Cubic W6Co6C from first principles

The starting structure is that of W6Ni6C (Fd-3m), with Ni replaced by Co.

VASP relaxed the atoms and the lattice in PBE, with PBE PAW potentials (C, Co, W_sv), a 520 eV cutoff, Gaussian smearing of 0.1 eV and 4×4×4 k-points along the computed cell's own vectors. The spins are collinear and spin–orbit coupling is left out, so no moment has an orbital part. An atom's moment is the part within a sphere round it, so the atoms' moments needn't add up to the cell's.

Computing times, on virtual CPUs of a shared Intel Xeon server
Method | k-points | Work | Runs | Total CPU time
PBE (VASP) | 4×4×4 | 1 cell of 26 atoms, relaxed | 4 | 5.2 h
A total includes any relaxation, mostly from another method's geometry, and further runs for band edges, spin states, other properties or references, whose cells and meshes can differ.

The PBE formation energy is against the pure elements, each relaxed by the same method, and has no fitted corrections. In a test on known compounds, such values lay typically 0.05 eV per atom from measured enthalpies, and over 0.18 in one case of ten. It doesn't show whether the crystal is stable against other compounds.

The crystal is cubic, Fd-3m (No. 227, origin choice 1), with a = 10.881 Å. These and the sites are of the conventional cell, and the computed one has 26 atoms.

Element | Site | Position | Spin moment in PBE (μB)
C | 8a | 0, 0, 0 | 0.00
Co | 32e | 0.0825, 0.0825, 0.4175 | 0.24
Co | 16d | 0.1250, 0.1250, 0.6250 | 0.26
W | 48f | 0, 0, 0.1995 | 0.01

Net spin moment of the 26-atom cell: PBE gives 3.12 μB
Formation energy: PBE gives −0.066 eV/atom
Volume: PBE gives 12.39 Å³ per atom

In PBE the state given has parallel spins, and no gap or one of under 0.1 eV. Its spins started with sizes of 2.5 μB on Co. The crystal was first relaxed from a start with parallel spins, and two other patterns of signs were then tried at that geometry. Both ended with much the same moments as the first. An order that wasn't tried may lie lower. The relaxation kept the symmetry of the atoms and their starting spins. Any distortions of under 0.02 Å were then averaged out.

The measured lattice constant a is 10.897 Å (quoted by Suetin et al., 2009; one of 2 reports), while PBE gives 10.881 Å.